Crystal record: AgGe2As3 (Imm2)

This crystal was built from CuGe2As3 (Imm2) by replacing Cu by Ag.

Method
We optimised the atoms and lattice with plane-wave r2SCAN in our DFT code, keeping the symmetry. For comparison we relaxed it with PBEsol (our DFT code) and the machine-learned potential PET-OMat-S.

Computing times, on virtual CPUs of a shared AMD EPYC server
Method | k-points | One run
r2SCAN (our DFT code) | 9×9×9 | 3 min on 1 CPU
r2SCAN (VASP) | 9×9×9 | not given
PBEsol (our DFT code) | 9×9×9 | 2 min on 1 CPU
r2SCAN+SOC (our DFT code) | 9×9×9 | 3.4 min on 2 CPUs
mBEEF (VASP) | 9×9×9 | not given
HSE06 (our DFT code) | 7×7×7 | 90 s on 8 CPUs
PET-OMat-S | n/a | under 1 s on 1 CPU
One run is the wall time to compute the 6-atom cell from scratch, at fixed geometry with those k-points, plus any analysis of its bands, orbitals and charges, which differs between methods.

The density of states is a broadened average over interpolated bands, and can be 20% or more from the value at the Fermi level itself.

Properties
Formation energy (eV/atom): r2SCAN gives 0.015, PBEsol gives 0.059, PET-OMat-S gives 0.032
Volume per atom (Å³): r2SCAN gives 23.95, PBEsol gives 23.68, PET-OMat-S gives 24.99
Bulk modulus (GPa): PET-OMat-S gives 54
Density of states at E_F (states/eV per atom): r2SCAN gives 0.13, PBEsol gives 0.16

It has no band gap in r2SCAN. It has none in HSE06 either.

Stability
At 0 K, PET-OMat-S finds no imaginary vibration in a supercell of 24 atoms.

Structure
The crystal is orthorhombic (Imm2). Its primitive cell in extended XYZ format, in Å:
6
Lattice="-4.0109 0 0 0 0 -5.9152 2.0054 -6.0558 -2.9576" pbc="T T T"
Ag 0 0 -0.059
Ge 0 -4.041 -6.043
Ge -2.005 -2.015 -3.085
As -2.005 0 -4.401
As 0 -2.06 -1.594
As -2.005 -3.996 -4.552